Relaxed structures: EuScMn4P4

A uniaxial stress strained EuScMn4P4 along [010]. Positive strain is tensile. Indices refer to the conventional cell of the ordered crystal (P2/m). On the hexagonal axes of the simpler crystal in which Sc and Eu aren't told apart, [010] is of the type <11-20>. The atoms and the rest of the lattice relaxed, so that the only stress is the imposed one.

EuScMn4P4 (P2/m), +0.8% uniaxial strain along [010], spin-polarized, relaxed in PBEsol (VASP):
{"group": "P2/m", "cell": {"a": 6.378, "b": 3.766, "c": 6.421, "beta": 90.25}, "sites": [["Eu", "1a", 0, 0, 0], ["Mn", "2m", 0.3808, 0, 0.3334], ["Mn", "2n", 0.373, 0.5, 0.8286], ["P", "2m", 0.2661, 0, 0.6592], ["P", "2n", 0.276, 0.5, 0.1728], ["Sc", "1f", 0, 0.5, 0.5]]}

EuScMn4P4 (P2/m), +1.6% uniaxial strain along [010], spin-polarized, relaxed in PBEsol (VASP):
{"group": "P2/m", "cell": {"a": 6.368, "b": 3.796, "c": 6.396, "beta": 90.42}, "sites": [["Eu", "1a", 0, 0, 0], ["Mn", "2m", 0.3807, 0, 0.3321], ["Mn", "2n", 0.3725, 0.5, 0.8274], ["P", "2m", 0.2661, 0, 0.6589], ["P", "2n", 0.276, 0.5, 0.1728], ["Sc", "1f", 0, 0.5, 0.5]]}

EuScMn4P4 (P2/m), +2.4% uniaxial strain along [010], spin-polarized, relaxed in PBEsol (VASP):
{"group": "P2/m", "cell": {"a": 6.36, "b": 3.826, "c": 6.369, "beta": 90.58}, "sites": [["Eu", "1a", 0, 0, 0], ["Mn", "2m", 0.3806, 0, 0.3309], ["Mn", "2n", 0.3721, 0.5, 0.8262], ["P", "2m", 0.2661, 0, 0.6586], ["P", "2n", 0.276, 0.5, 0.1728], ["Sc", "1f", 0, 0.5, 0.5]]}

EuScMn4P4 (P2/m), +2.4% uniaxial strain along [010], other dimensions held, spin-polarized, relaxed in PBEsol (VASP):
{"group": "P2/m", "cell": {"a": 6.388, "b": 3.826, "c": 6.446, "beta": 90.08}, "sites": [["Eu", "1a", 0, 0, 0], ["Mn", "2m", 0.3804, 0, 0.3322], ["Mn", "2n", 0.3726, 0.5, 0.8271], ["P", "2m", 0.267, 0, 0.6587], ["P", "2n", 0.2764, 0.5, 0.1729], ["Sc", "1f", 0, 0.5, 0.5]]}
